Monoclinic YAl4GaN6 from first principles

YAl4GaN6 was derived from YSc4InN6 (C2; itself made from ScN by substitution) by replacing In by Ga, then replacing Sc by Al.

PBE: plane-wave DFT, gave the structure
PBE0: hybrid DFT, at the PBE geometry
MACE-MPA-0: machine-learned potential, relaxed for itself
r2SCAN: meta-GGA DFT, relaxed for itself

Computing times, on virtual CPUs of a shared Intel Xeon (Granite Rapids) server
Method | k-points | One run
PBE | 5×5×5 | 53 s on 1 CPU
r2SCAN | 5×5×5 | 48 s on 1 CPU
PBE0 | 3×3×3 | 85 s on 1 CPU
MACE-MPA-0 | n/a | under 1 s on 1 CPU
One run is the wall time to compute the 12-atom cell from scratch, at fixed geometry with those k-points, plus any analysis of its bands, orbitals and charges, which differs between methods.

The crystal is monoclinic (C2). Its primitive cell in POSCAR format:
YAl4GaN6
1.0
2.6123 -4.5572 0.013
2.6123 4.5572 0.013
-1.7169 0 4.9378
N Al Y Ga
6 4 1 1
Direct
0.5948 0.9477 0.76
0.2333 0.2407 0.7746
0.4175 0.0591 0.2347
0.9409 0.5825 0.7653
0.0523 0.4052 0.24
0.7593 0.7667 0.2254
0.9997 0.0003 0
0.6729 0.3271 0
0.8327 0.1673 0.5
0.3282 0.6718 0
0.5004 0.4996 0.5
0.168 0.832 0.5

Y has 6 N at 2.28 to 2.29 Å; Al has 6 N at 1.97 to 2.20 Å; Ga has 6 N at 2.15 to 2.21 Å.

Property | Method and value
Band gap (eV) | PBE gives 2.95, PBE0 gives 4.96, r2SCAN gives 3.73
Formation energy (eV/atom) | PBE gives −0.937, MACE-MPA-0 gives −1.000, r2SCAN gives −1.167
Volume per atom (Å³) | PBE gives 9.81, MACE-MPA-0 gives 9.80, r2SCAN gives 9.60
Bulk modulus (GPa) | MACE-MPA-0 gives 208
Harmonic-mean electron mass (m_e) | PBE gives 0.288
Harmonic-mean hole mass (m_e) | PBE gives 0.56, r2SCAN gives 0.58

In PBE the gap is direct; the valence edge is mainly N p; the conduction edge is mainly N s and Ga s.

At 0 K, MACE-MPA-0 finds no imaginary vibration at the zone centre.